Relaxed structures: FeCoSi

Films of FeCoSi with (010) faces were cut to different thicknesses. Each has the bulk's composition, and bare surfaces. The in-plane lattice was held at the bulk's, and all atoms relaxed.

The (010) surface of FeCoSi (Pnma), 3.7 Å film, spin-polarized, relaxed in PBEsol:
12
Lattice="7.0396 0 0 0 4.8015 0 0 0 14.8591" pbc="T T F"
Co 2.835 1.2 6.316
Co 0.685 3.601 6.316
Si 0.372 1.2 6.434
Si 3.147 3.601 6.434
Fe 5.28 0 6.697
Fe 5.28 2.401 6.697
Fe 1.76 0 8.162
Fe 1.76 2.401 8.162
Si 3.892 1.2 8.425
Si 6.667 3.601 8.425
Co 6.354 1.2 8.543
Co 4.205 3.601 8.543

The (010) surface of FeCoSi (Pnma), 5.6 Å film, spin-polarized, relaxed in PBEsol:
18
Lattice="7.0396 0 0 0 4.8015 0 0 0 16.7182" pbc="T T F"
Si 0.413 1.158 6.283
Si 3.107 3.558 6.283
Co 2.767 1.158 6.417
Co 0.752 3.558 6.417
Fe 5.28 2.358 6.574
Fe 5.28 4.759 6.574
Si 4.037 1.158 8.359
Co 6.476 1.158 8.359
Fe 1.76 2.358 8.359
Co 4.084 3.558 8.359
Si 6.522 3.558 8.359
Fe 1.76 4.759 8.359
Fe 5.28 2.358 10.145
Fe 5.28 4.759 10.145
Co 2.767 1.158 10.301
Co 0.752 3.558 10.301
Si 0.413 1.158 10.435
Si 3.107 3.558 10.435

The (010) surface of FeCoSi (Pnma), 7.4 Å film, spin-polarized, relaxed in PBEsol:
24
Lattice="7.0396 0 0 0 4.8015 0 0 0 18.5773" pbc="T T F"
Si 0.357 1.266 6.322
Co 2.732 1.262 6.305
Co 0.788 3.663 6.305
Si 3.163 3.667 6.322
Fe 5.278 0.104 6.535
Fe 5.282 2.505 6.535
Fe 1.748 0.01 8.217
Si 4.134 1.305 8.186
Fe 1.772 2.411 8.217
Si 6.425 3.706 8.186
Co 6.509 1.318 8.501
Co 4.051 3.718 8.501
Co 2.989 1.083 10.076
Co 0.531 3.484 10.076
Si 0.614 1.095 10.392
Fe 5.268 2.391 10.36
Si 2.905 3.496 10.392
Fe 5.291 4.791 10.36
Fe 1.758 2.297 12.042
Fe 1.762 4.697 12.042
Si 3.877 1.135 12.256
Co 6.252 1.139 12.272
Co 4.307 3.539 12.272
Si 6.683 3.535 12.256
